Orthorhombic SrPd4Pt from first principles

SrPd4Pt was derived from CaPt5 (P6/mmm) by replacing Ca by Sr, then replacing 80% of the Pt by Pd in an ordered pattern.

Method
PBEsol: plane-wave DFT (GPAW), gave the structure
MACE-MPA-0: machine-learned potential, relaxed for itself
PBE: plane-wave DFT (VASP), relaxed for itself

Computing times, on virtual CPUs of a shared server
Method | k-points | One run
PBEsol (GPAW) | 8×8×9 | 2.2 min on 8 CPUs
PBE (VASP) | 8×8×9 | not given
r2SCAN+rVV10 (VASP) | 8×8×9 | not given
MACE-MPA-0 | n/a | under 1 s on 1 CPU
One run is the wall time to compute the 6-atom cell from scratch, at fixed geometry with those k-points, plus any analysis of its bands, orbitals and charges, which differs between methods.

The density of states is a broadened average over interpolated bands, and can be 20% or more from the value at the Fermi level itself.

Structure
data_SrPd4Pt
_symmetry_space_group_name_H-M 'Cmmm'
_symmetry_Int_Tables_number 65
_cell_length_a 5.382
_cell_length_b 9.262
_cell_length_c 4.365
_cell_angle_alpha 90
_cell_angle_beta 90
_cell_angle_gamma 90
loop_
_atom_site_label
_atom_site_fract_x
_atom_site_fract_y
_atom_site_fract_z
Sr1 0 0 0
Pd1 0 0.3354 0
Pt1 0 0.5 0.5
Pd2 0.25 0.25 0.5

Stability
At 0 K, MACE-MPA-0 finds it unstable, with imaginary vibration in a supercell of 48 atoms (down to 31i cm⁻¹). Its PBEsol energy of mixing from SrPt5 and SrPd5 in the P6/mmm structure is −16 meV/atom.

Properties
Formation energy (eV/atom): PBEsol gives −0.382, MACE-MPA-0 gives −0.424, PBE gives −0.417
Volume per atom (Å³): PBEsol gives 18.14, MACE-MPA-0 gives 19.24, PBE gives 19.04
Bulk modulus (GPa): MACE-MPA-0 gives 104
Density of states within 0.4 eV of E_F (states/eV per atom): PBEsol gives 0.80, PBE gives 0.85

It has no band gap in PBEsol, and the states at the Fermi level are mainly Pd d.